Relaxed structures: Sr8PtBi5

One point defect at a time was put into Sr8PtBi5: Bi-on-Sr antisite (3-fold site); Bi vacancy (site 2 of 2); N interstitial. The perfect cell has 28 atoms. Its lattice was held, and the atoms relaxed.

A neutral Bi-on-Sr antisite (3-fold site) in Sr8PtBi5 (I-4), 28-atom cell, relaxed in r2SCAN:
28
Lattice="10.0129 0 0 0 10.0129 0 0 0 10.1069" pbc="T T T"
Sr 9.422 3.073 0.441
Sr 0.642 6.927 0.418
Bi 2.546 3.82 1.326
Bi 7.461 6.278 1.318
Sr 5.797 3.22 1.771
Bi 4.98 0.056 2.364
Sr 4.268 6.829 2.432
Sr 8.16 9.226 3.051
Sr 1.802 0.764 3.152
Bi 8.702 2.444 3.699
Bi 1.075 7.549 3.677
Sr 1.848 4.406 4.581
Sr 8.067 5.596 4.563
Pt 4.915 5.33 5.348
Sr 5.628 1.618 5.445
Bi 4.47 7.945 5.965
Bi 7.458 8.608 6.303
Bi 2.457 1.346 6.367
Sr 9.222 1.799 6.984
Sr 0.906 8.264 6.954
Bi 0.049 5.034 7.555
Sr 3.288 4.278 8.132
Sr 6.848 5.713 8.188
Bi 6.274 2.476 8.659
Bi 3.876 7.509 8.945
Sr 3.093 0.715 9.603
Sr 6.917 9.352 9.584
Pt 0 10.007 9.726

A neutral Bi-on-Sr antisite (3-fold site) in Sr8PtBi5 (I-4), 28-atom cell, relaxed in PBEsol:
28
Lattice="9.8814 0 0 0 9.8814 0 0 0 9.967" pbc="T T T"
Sr 9.283 3.025 0.428
Sr 0.668 6.824 0.431
Bi 2.511 3.769 1.291
Bi 7.395 6.177 1.279
Sr 5.722 3.19 1.79
Bi 4.917 0.045 2.398
Sr 4.236 6.715 2.351
Sr 8.086 9.109 3.001
Sr 1.747 0.755 3.057
Bi 8.623 2.418 3.66
Bi 1.106 7.442 3.669
Sr 1.885 4.34 4.521
Sr 7.945 5.525 4.503
Pt 4.851 5.306 5.268
Sr 5.567 1.752 5.37
Bi 4.319 8.005 5.761
Bi 7.344 8.532 6.211
Bi 2.443 1.25 6.26
Sr 9.098 1.705 6.909
Sr 0.837 8.12 6.909
Bi 0.038 4.91 7.439
Sr 3.254 4.211 8.001
Sr 6.719 5.644 8.026
Bi 6.181 2.426 8.58
Bi 3.807 7.4 8.786
Sr 3.044 0.684 9.485
Sr 6.832 9.2 9.471
Pt 0.001 9.859 9.669

A neutral Bi vacancy (site 2 of 2) in Sr8PtBi5 (I-4), 28-atom cell, relaxed in r2SCAN:
27
Lattice="10.0129 0 0 0 10.0129 0 0 0 10.1069" pbc="T T T"
Pt 9.937 0.105 0.314
Sr 0.636 6.88 0.448
Sr 9.176 3.137 0.499
Bi 7.506 6.18 1.317
Bi 2.267 3.718 1.424
Sr 5.521 3.328 1.939
Sr 4.282 6.886 1.901
Bi 5.156 0.08 2.545
Sr 8.346 9.221 3.014
Sr 1.927 0.71 3.068
Bi 1.352 7.506 3.673
Sr 8.261 5.701 4.534
Sr 2.214 4.452 4.693
Pt 5.229 4.974 4.837
Sr 4.425 8.133 5.501
Sr 5.559 1.9 5.604
Bi 2.387 1.281 6.326
Bi 7.583 8.835 6.297
Sr 0.801 8.162 6.863
Sr 9.221 1.711 7.18
Bi 9.963 4.942 7.479
Sr 6.751 5.718 8.097
Sr 3.099 4.202 8.358
Bi 3.724 7.465 8.745
Bi 6.158 2.499 8.833
Sr 3.073 0.612 9.589
Sr 6.89 9.343 9.618

A neutral Bi vacancy (site 2 of 2) in Sr8PtBi5 (I-4), 28-atom cell, relaxed in PBEsol:
27
Lattice="9.8814 0 0 0 9.8814 0 0 0 9.967" pbc="T T T"
Pt 9.81 0.101 0.274
Sr 0.619 6.812 0.419
Sr 9.036 3.087 0.513
Bi 7.396 6.104 1.281
Bi 2.215 3.702 1.429
Sr 5.44 3.304 1.928
Sr 4.215 6.785 1.887
Bi 5.075 0.085 2.504
Sr 1.872 0.718 3.022
Sr 8.238 9.109 2.956
Bi 1.319 7.409 3.619
Sr 8.186 5.603 4.453
Sr 2.221 4.403 4.669
Pt 5.189 4.936 4.733
Sr 4.362 8.03 5.409
Sr 5.512 1.898 5.513
Bi 2.377 1.252 6.243
Bi 7.482 8.714 6.197
Sr 0.792 8.063 6.786
Sr 9.116 1.659 7.133
Bi 9.836 4.87 7.395
Sr 6.646 5.633 7.936
Sr 3.066 4.131 8.263
Bi 3.688 7.358 8.617
Bi 6.067 2.452 8.722
Sr 3.012 0.592 9.476
Sr 6.797 9.194 9.481

A neutral N interstitial in Sr8PtBi5 (I-4), 28-atom cell, relaxed in r2SCAN:
29
Lattice="10.0129 0 0 0 10.0129 0 0 0 10.1069" pbc="T T T"
Sr 0.31 7.513 0.376
Sr 9.936 3.643 0.792
N 0.277 9.895 0.937
Bi 7.303 6.541 1.276
Bi 3.216 3.047 1.671
Sr 6.48 3.196 1.685
Sr 4.086 6.591 1.716
Bi 4.79 0.282 2.211
Sr 8.179 9.548 2.726
Sr 1.524 0.439 3.133
Bi 1.355 7.063 3.516
Bi 8.946 2.627 3.883
Sr 8.176 5.759 4.463
Sr 2.107 4.113 4.807
Sr 5.869 1.909 5.438
Sr 4.408 7.967 5.495
Pt 5.154 4.925 5.605
Bi 7.586 8.756 6.14
Bi 2.743 1.003 6.415
Sr 0.789 8.036 6.576
Sr 9.535 1.749 7.038
Bi 0.332 5.008 7.826
Sr 6.946 5.855 8.057
Sr 3.655 3.879 8.26
Bi 6.936 2.619 8.683
Bi 3.452 7.264 8.682
Sr 6.385 9.456 9.248
Sr 2.389 0.385 9.722
Pt 8.978 0.961 10.058

A neutral N interstitial in Sr8PtBi5 (I-4), 28-atom cell, relaxed in PBEsol:
29
Lattice="9.8814 0 0 0 9.8814 0 0 0 9.967" pbc="T T T"
Sr 0.229 7.469 0.266
Sr 9.863 3.685 0.849
N 0.247 9.802 0.937
Bi 7.172 6.447 1.299
Sr 3.978 6.468 1.637
Bi 3.207 2.99 1.706
Sr 6.44 3.098 1.651
Bi 4.757 0.184 2.196
Sr 8.093 9.387 2.718
Sr 1.507 0.419 3.094
Bi 1.242 6.913 3.369
Bi 8.864 2.573 3.855
Sr 8.014 5.634 4.471
Sr 2.098 4.073 4.778
Sr 5.807 1.903 5.332
Sr 4.401 7.871 5.314
Pt 5.073 4.869 5.601
Bi 7.521 8.668 6.089
Bi 2.76 0.953 6.333
Sr 0.811 7.905 6.411
Sr 9.451 1.686 6.961
Bi 0.299 4.929 7.714
Sr 6.796 5.856 7.98
Sr 3.628 3.783 8.182
Bi 6.887 2.658 8.526
Bi 3.391 7.149 8.476
Sr 6.263 9.4 9.106
Sr 2.35 0.39 9.611
Pt 8.827 1.026 9.948
